Computed properties of KLiTa2Se6 (R3)

This crystal was modelled from KLiTa2O6 (R3; itself made from LiNbO3 by substitution) by replacing O by Se.

PBEsol: plane-wave DFT (VASP), gave the structure
PBE0@PBE: hybrid DFT (GPAW), at the PBEsol geometry
MACE-MPA-0: machine-learned potential, relaxed for itself
mBJ: DFT with a model potential (VASP), at the PBEsol geometry

Computing times, on virtual CPUs of a shared server
Method | k-points | One run
PBEsol (VASP) | 5×5×5 | not given
mBJ (VASP) | 5×5×5 | not given
PBE0@PBE (GPAW) | 3×3×3 | 3.6 min on 4 CPUs
MACE-MPA-0 | n/a | under 1 s on 1 CPU
One run is the wall time to compute the 10-atom cell from scratch, at fixed geometry with those k-points, plus any analysis of its bands, orbitals and charges, which differs between methods.

A machine-learned potential finds that this structure, once disturbed, distorts and gains at least 55 meV per atom. The PBE0@PBE k-mesh misses a band edge, which was reached by a step of 0.15 eV along the PBEsol bands.

Trigonal, R3 (No. 146, hexagonal axes), with a = 6.922 Å, c = 17.031 Å
Li 3a (0, 0, 0.2834)
Se 9b (0.1038, 0.3357, 0.0722), 9b (0.6282, 0.0019, 0.2375)
K 3a (0, 0, 0.7392)
Ta 3a (0, 0, 0.9938), 3a (0, 0, 0.4981)

K has 3 Se at 3.02 Å; Li has 6 Se at 2.70 to 2.91 Å; Ta has 6 Se at 2.46 to 2.66 Å.

Method | Band gap (eV) | Formation energy (eV/atom) | Volume per atom (Å³)
PBEsol | 0.27 | −0.728 | 23.56
PBE0@PBE | 1.33 | n/a | n/a
MACE-MPA-0 | n/a | −0.725 | 25.42
mBJ | 0.51 | n/a | n/a

At 0 K, MACE-MPA-0 finds it unstable against strain.